Relaxed structures: Ni2Cu

Biaxial strain was applied to Ni2Cu in the (001) plane. Positive strain is tensile. The atoms and the rest of the lattice relaxed, so that the only stress is the imposed one.

Ni2Cu (I4/mmm), -1% biaxial strain in the (001) plane, spin-polarized, relaxed in PBEsol (VASP):
{"group": "I4/mmm", "cell": {"a": 2.444, "c": 10.648}, "sites": [["Cu", "2a", 0, 0, 0], ["Ni", "4e", 0, 0, 0.3298]]}

Ni2Cu (I4/mmm), +1% biaxial strain in the (001) plane, spin-polarized, relaxed in PBEsol (VASP):
{"group": "I4/mmm", "cell": {"a": 2.493, "c": 10.371}, "sites": [["Cu", "2a", 0, 0, 0], ["Ni", "4e", 0, 0, 0.3298]]}

Ni2Cu (I4/mmm), +2% biaxial strain in the (001) plane, spin-polarized, relaxed in PBEsol (VASP):
{"group": "I4/mmm", "cell": {"a": 2.518, "c": 10.226}, "sites": [["Cu", "2a", 0, 0, 0], ["Ni", "4e", 0, 0, 0.3299]]}

Ni2Cu (I4/mmm), +2% biaxial strain in the (001) plane, other dimensions held, spin-polarized, relaxed in PBEsol (VASP):
{"group": "I4/mmm", "cell": {"a": 2.518, "c": 10.512}, "sites": [["Cu", "2a", 0, 0, 0], ["Ni", "4e", 0, 0, 0.3294]]}
